Computed properties of Zn6Se5S (P31m)

This crystal was modelled from ZnS (P63mc) by replacing 83.3% of the S by Se in an ordered pattern.

Method
We optimised the atoms and lattice with plane-wave r2SCAN in our DFT code, keeping the symmetry. We then ran the hybrid HSE06 (our DFT code) and optB86b-vdW+U (VASP; U = 7.5 eV on Zn d) on the result. For comparison we relaxed it with PBEsol (our DFT code).

Computing times, on virtual CPUs of a shared AMD EPYC server
Method | k-points | One run
r2SCAN (our DFT code) | 4×4×4 | 1.7 min on 1 CPU
PBEsol (our DFT code) | 4×4×4 | 52 s on 1 CPU
optB86b-vdW+U (VASP) | 4×4×4 | not given
r2SCAN+D3(BJ) (our DFT code) | 4×4×4 | 40 s on 1 CPU
HSE06 (our DFT code) | 2×3×3 | 1.7 min on 2 CPUs
DD-r2SCANH (our DFT code) | 2×3×3 | 2.3 min on 2 CPUs
One run is the wall time to compute the 12-atom cell from scratch, at fixed geometry with those k-points, plus any analysis of its bands, orbitals and charges, which differs between methods. One run of DD-r2SCANH (our DFT code) leaves out the run for its permittivity.

The formation energy's elemental references include the S8 molecule.

Properties
Property | r2SCAN | HSE06 | PBEsol | optB86b-vdW+U
Band gap (eV) | 2.02 | 2.58 | 1.39 | 1.76
Formation energy (eV/atom) | −0.865 | n/a | −0.689 | n/a
Volume per atom (Å³) | 22.20 | n/a | 21.81 | n/a
Mean static permittivity | 9.1 | n/a | 9.8 | n/a
Bulk modulus (GPa) | n/a | n/a | 67 | n/a
Harmonic-mean electron mass (m_e) | 0.139 | n/a | 0.108 | 0.128
Harmonic-mean hole mass (m_e) | 0.36 | n/a | 0.29 | 0.35

In r2SCAN the gap is direct in this ordered cell; the valence edge is mainly Se p; the conduction edge is mainly Zn s and Se s.

Stability
At 0 K, r2SCAN finds no imaginary vibration at the zone centre. Its r2SCAN energy of mixing from ZnS and ZnSe in the P63mc structure is +3 meV/atom.

Structure
{"space_group": "P31m (No. 157)", "abc_angstrom": [6.87, 6.87, 6.515], "angles": [90, 90, 120], "sites": [["S", "1a", 0, 0, 0.3753], ["Se", "2b", 0.3333, 0.6667, 0.3748], ["Se", "3c", 0, 0.3296, 0.8739], ["Zn", "1a", 0, 0, 0.0153], ["Zn", "2b", 0.3333, 0.6667, 0.9985], ["Zn", "3c", 0, 0.3218, 0.4966]]}